Relaxed structures: Mo2CuNiAl8

Biaxial strain was applied to Mo2CuNiAl8 in the (100) plane. Positive strain is tensile. The atoms and the rest of the lattice relaxed, so that the only stress is the imposed one.

Mo2CuNiAl8 (P4/mmm), -1.2% biaxial strain in the (100) plane, relaxed in PBEsol:
{"group": "Pmmm", "cell": {"a": 5.453, "b": 6.031, "c": 6.177}, "sites": [["Al", "8A", 0.2532, 0.2473, 0.2469], ["Cu", "1g", 0, 0.5, 0.5], ["Mo", "1a", 0, 0, 0], ["Mo", "1h", 0.5, 0.5, 0.5], ["Ni", "1b", 0.5, 0, 0]]}

Mo2CuNiAl8 (P4/mmm), -2.4% biaxial strain in the (100) plane, relaxed in PBEsol:
{"group": "Pmmm", "cell": {"a": 5.386, "b": 5.958, "c": 6.257}, "sites": [["Al", "8A", 0.253, 0.2477, 0.2468], ["Cu", "1g", 0, 0.5, 0.5], ["Mo", "1a", 0, 0, 0], ["Mo", "1h", 0.5, 0.5, 0.5], ["Ni", "1b", 0.5, 0, 0]]}

Mo2CuNiAl8 (P4/mmm), -3.6% biaxial strain in the (100) plane, relaxed in PBEsol:
{"group": "Pmmm", "cell": {"a": 5.32, "b": 5.884, "c": 6.345}, "sites": [["Al", "8A", 0.2527, 0.248, 0.2468], ["Cu", "1g", 0, 0.5, 0.5], ["Mo", "1a", 0, 0, 0], ["Mo", "1h", 0.5, 0.5, 0.5], ["Ni", "1b", 0.5, 0, 0]]}

Mo2CuNiAl8 (P4/mmm), -3.6% biaxial strain in the (100) plane, other dimensions held, relaxed in PBEsol:
{"group": "Pmmm", "cell": {"a": 5.32, "b": 5.884, "c": 6.104}, "sites": [["Al", "8A", 0.2529, 0.2478, 0.247], ["Cu", "1g", 0, 0.5, 0.5], ["Mo", "1a", 0, 0, 0], ["Mo", "1h", 0.5, 0.5, 0.5], ["Ni", "1b", 0.5, 0, 0]]}
